Relaxed structures: AlP

In AlP, one P atom in 16 was replaced by N, Se or Te. All runs used one cell of 32 atoms, in which the atoms and the lattice relaxed.

N substituting for P in AlP (F-43m), 1 in 16, relaxed in PBE (Quantum ESPRESSO):
{"group": "I-43m", "cell": {"a": 10.86}, "sites": [["Al", "8c", 0.1066, 0.1066, 0.8934], ["Al", "24g", 0.1256, 0.3723, 0.6277], ["N", "2a", 0, 0, 0], ["P", "6b", 0, 0, 0.5], ["P", "24g", 0.0009, 0.2442, 0.7558]]}

Se substituting for P in AlP (F-43m), 1 in 16, spin-polarized, relaxed in PBE (Quantum ESPRESSO):
{"group": "I-43m", "cell": {"a": 11.025}, "sites": [["Al", "8c", 0.1339, 0.1339, 0.8661], ["Al", "24g", 0.1247, 0.3749, 0.6251], ["P", "6b", 0, 0, 0.5], ["P", "24g", 0.0013, 0.2509, 0.2509], ["Se", "2a", 0, 0, 0]]}

Te substituting for P in AlP (F-43m), 1 in 16, spin-polarized, relaxed in PBE (Quantum ESPRESSO):
{"group": "I-43m", "cell": {"a": 11.077}, "sites": [["Al", "8c", 0.1409, 0.1409, 0.8591], ["Al", "24g", 0.1242, 0.1242, 0.3754], ["P", "6b", 0, 0, 0.5], ["P", "24g", 0.0016, 0.2527, 0.2527], ["Te", "2a", 0, 0, 0]]}
